Trigonal IrIn6O12 from first principles

The starting structure is a calculated one from the Alexandria database (agm006089938).

Method
We optimised the atoms and lattice with plane-wave r2SCAN in VASP, keeping the symmetry. For comparison we relaxed it with PBEsol (VASP), the machine-learned potential MACE-MPA-0 and N12 (VASP).

Computing times, on virtual CPUs of a shared Intel Xeon server
Method | k-points | One run
r2SCAN (VASP) | 5×5×5 | 4.3 min on 6 CPUs
PBEsol (VASP) | 5×5×5 | 3.2 min on 4 CPUs
N12 (VASP) | 5×5×5 | 2.3 min on 4 CPUs
TPSS (VASP) | 5×5×5 | 8.7 min on 4 CPUs
MACE-MPA-0 | n/a | under 1 s on 1 CPU
One run is the wall time to compute the 19-atom cell from scratch, at fixed geometry with those k-points, plus any analysis of its bands, orbitals and charges, which differs between methods.

Optical values are for the mean permittivity over polarisations, from direct transitions, broadened by 0.1 eV or more, and lack excitons, local fields and phonons. They have a k-mesh of their own (8×8×8), which can leave them a few per cent off. In tests on known crystals, the index and extinction at 193 nm were typically 0.1 off, and at times 0.6. N12 is a nonseparable gradient functional of the Minnesota family, fitted to molecules and solids.

Structure
The crystal is trigonal, R-3 (No. 148, hexagonal axes), with a = 9.509 Å, c = 8.979 Å. Its sites are O 18f (0.1973, 0.2195, 0.395), 18f (0.1838, 0.0231, 0.115); In 18f (0.1188, 0.4159, 0.020); Ir 3a (0, 0, 0). In has 7 O at 2.08 to 2.72 Å; Ir has 6 O at 1.95 Å.

Properties
Formation energy (eV/atom): r2SCAN gives −1.573, PBEsol gives −1.429, MACE-MPA-0 gives −1.518, N12 gives −1.317
Volume per atom (Å³): r2SCAN gives 12.33, PBEsol gives 12.28, MACE-MPA-0 gives 12.74, N12 gives 12.14
Reflectance at 589 nm (%): r2SCAN gives 16.2, PBEsol gives 13.7
Refractive index at 589 nm: r2SCAN gives 1.43, PBEsol gives 1.60
Extinction coefficient at 193 nm: r2SCAN gives 1.01, PBEsol gives 0.89
Bulk modulus (GPa): MACE-MPA-0 gives 145

It has no band gap in r2SCAN.

Stability
At 0 K, MACE-MPA-0 finds no imaginary vibration at the zone centre.